Relaxed structures: Li4CoZnIn2

Biaxial strain was applied to Li4CoZnIn2 in the (10-10) plane. Positive strain is tensile. Indices refer to the conventional cell of the ordered crystal (R3m). On the cubic axes of the simpler crystal in which Co and Zn aren't told apart, (10-10) is of the type {211}. The atoms and the rest of the lattice relaxed, so that the only stress is the imposed one.

Li4CoZnIn2 (R3m), -1.6% biaxial strain in the (10-10) plane, relaxed in PBEsol:
{"group": "Cm", "cell": {"a": 7.697, "b": 4.33, "c": 7.621, "beta": 110.62}, "sites": [["Co", "2a", 0.4974, 0.5, 0.9968], ["In", "2a", 0.1202, 0, 0.3592], ["In", "2a", 0.1297, 0.5, 0.8914], ["Li", "2a", 0.2512, 0, 0.7529], ["Li", "2a", 0.2522, 0.5, 0.2516], ["Li", "2a", 0.3737, 0, 0.1193], ["Li", "2a", 0.3754, 0.5, 0.6279], ["Zn", "2a", 0.0002, 0.5, 0.501]]}

Li4CoZnIn2 (R3m), -0.8% biaxial strain in the (10-10) plane, relaxed in PBEsol:
{"group": "Cm", "cell": {"a": 7.659, "b": 4.365, "c": 7.651, "beta": 109.96}, "sites": [["Co", "2a", 0.0015, 0, 0.0023], ["In", "2a", 0.3698, 0, 0.1083], ["In", "2a", 0.3801, 0.5, 0.641], ["Li", "2a", 0.1243, 0, 0.372], ["Li", "2a", 0.1267, 0.5, 0.881], ["Li", "2a", 0.2489, 0, 0.7491], ["Li", "2a", 0.249, 0.5, 0.2473], ["Zn", "2a", 0.4998, 0, 0.499]]}

Li4CoZnIn2 (R3m), +0.8% biaxial strain in the (10-10) plane, relaxed in PBEsol:
{"group": "Cm", "cell": {"a": 7.586, "b": 4.436, "c": 7.714, "beta": 108.68}, "sites": [["Co", "2a", 0.0004, 0, 0.9993], ["In", "2a", 0.1194, 0, 0.3586], ["In", "2a", 0.1312, 0.5, 0.8926], ["Li", "2a", 0.2491, 0.5, 0.2494], ["Li", "2a", 0.2507, 0, 0.7525], ["Li", "2a", 0.3725, 0, 0.1184], ["Li", "2a", 0.3763, 0.5, 0.6282], ["Zn", "2a", 0.0004, 0.5, 0.5009]]}

Li4CoZnIn2 (R3m), +1.6% biaxial strain in the (10-10) plane, relaxed in PBEsol:
{"group": "Cm", "cell": {"a": 7.552, "b": 4.471, "c": 7.746, "beta": 108.06}, "sites": [["Co", "2a", 0.4987, 0.5, 0.9999], ["In", "2a", 0.3683, 0, 0.1069], ["In", "2a", 0.3809, 0.5, 0.6416], ["Li", "2a", 0.1234, 0, 0.3717], ["Li", "2a", 0.1279, 0.5, 0.882], ["Li", "2a", 0.2495, 0.5, 0.2475], ["Li", "2a", 0.2518, 0, 0.7513], ["Zn", "2a", 0.4995, 0, 0.4992]]}

Li4CoZnIn2 (R3m), +1.6% biaxial strain in the (10-10) plane, other dimensions held, relaxed in PBEsol:
{"group": "Cm", "cell": {"a": 7.622, "b": 4.471, "c": 7.791, "beta": 109.03}, "sites": [["Co", "2a", 0.0008, 0, 0.9997], ["In", "2a", 0.1193, 0, 0.3579], ["In", "2a", 0.1315, 0.5, 0.8934], ["Li", "2a", 0.2485, 0.5, 0.2495], ["Li", "2a", 0.2504, 0, 0.7527], ["Li", "2a", 0.3722, 0, 0.1179], ["Li", "2a", 0.3765, 0.5, 0.6286], ["Zn", "2a", 0.0008, 0.5, 0.5003]]}
